Relaxed structures: W3MoO12

In W3MoO12, one O atom in 24 (site 1 of 5) was replaced by N or F. All runs used one cell of 32 atoms, in which the atoms and the lattice relaxed.

N substituting for O (site 1 of 5) in W3MoO12 (Amm2), 1 in 24, relaxed in PBE (GPAW):
{"group": "Imm2", "cell": {"a": 10.696, "b": 10.697, "c": 8.062}, "sites": [["Mo", "2a", 0, 0, 0.4638], ["Mo", "2b", 0, 0.5, 0.4582], ["N", "2b", 0, 0.5, 0.2463], ["O", "2a", 0, 0, 0.2511], ["O", "2a", 0, 0, 0.75], ["O", "2b", 0, 0.5, 0.7509], ["O", "8e", 0.1246, 0.125, 0.0025], ["O", "8e", 0.1247, 0.1243, 0.4994], ["O", "8e", 0.1254, 0.3748, 0.0017], ["O", "8e", 0.1265, 0.3733, 0.4959], ["O", "8e", 0.2473, 0.2509, 0.7525], ["W", "2a", 0, 0, 0.9652], ["W", "2b", 0, 0.5, 0.9679], ["W", "8e", 0.2488, 0.2506, 0.5346]]}

F substituting for O (site 1 of 5) in W3MoO12 (Amm2), 1 in 24, relaxed in PBE (GPAW) (doubtful):
{"group": "Imm2", "cell": {"a": 10.7, "b": 10.704, "c": 7.958}, "sites": [["F", "2b", 0, 0.5, 0.5031], ["Mo", "2a", 0, 0, 0.7877], ["Mo", "2b", 0, 0.5, 0.2515], ["O", "2a", 0, 0, 0.0037], ["O", "2a", 0, 0, 0.5055], ["O", "2b", 0, 0.5, 0.0041], ["O", "8e", 0.1239, 0.3762, 0.2502], ["O", "8e", 0.1239, 0.376, 0.7469], ["O", "8e", 0.1252, 0.1252, 0.7538], ["O", "8e", 0.1252, 0.1252, 0.2513], ["O", "8e", 0.2496, 0.2518, 0.9981], ["W", "2a", 0, 0, 0.2868], ["W", "2b", 0, 0.5, 0.7781], ["W", "8e", 0.2491, 0.25, 0.7197]]}
